Tetragonal La2WO6 from first principles

This crystal was modelled from La2MoO6 (I-42m) by replacing Mo by W.

Method
Structure relaxed by PBEsol in the program VASP. Also run on that structure: the hybrid HSE06@PBE (GPAW). Relaxed separately: the machine-learned potential PET-OMAD-S.

Computing times, on virtual CPUs of a shared server
Method | k-points | One run
PBEsol (VASP) | 6×6×6 | not given
HSE06@PBE (GPAW) | 4×4×4 | 32 min on 4 CPUs
PET-OMAD-S | n/a | under 1 s on 1 CPU
One run is the wall time to compute the 9-atom cell from scratch, at fixed geometry with those k-points, plus any analysis of its bands, orbitals and charges, which differs between methods.

A machine-learned potential finds that this structure, once disturbed, distorts and gains at least 76 meV per atom. Spin-orbit coupling is left out of the properties listed below, though the crystal holds W.

Properties
Band gap (eV): PBEsol gives 4.03, HSE06@PBE gives 5.81
Formation energy (eV/atom): PBEsol gives −2.994
Volume per atom (Å³): PBEsol gives 16.32, PET-OMAD-S gives 16.97

In PBEsol the gap is indirect; the valence edge is mainly O p.

Stability
At 0 K, PET-OMAD-S finds it unstable, with imaginary vibration at the zone centre (down to 96i cm⁻¹).

Structure
The crystal is tetragonal (I-42m). Its primitive cell in extended XYZ format, in Å:
9
Lattice="-2.1274 2.1274 8.1116 2.1274 -2.1274 8.1116 2.1274 2.1274 -8.1116" pbc="T T T"
O 1.124 -1.124 9.199
O 1.124 1.124 7.024
O -1.124 1.124 9.199
O 1.003 1.003 -1.088
O 0 2.127 4.056
O 2.127 0 4.056
W 0 0 0
La 0 0 11.039
La 0 0 5.184

La has 6 O at 2.41 to 2.43 Å; W has 4 O at 1.79 Å.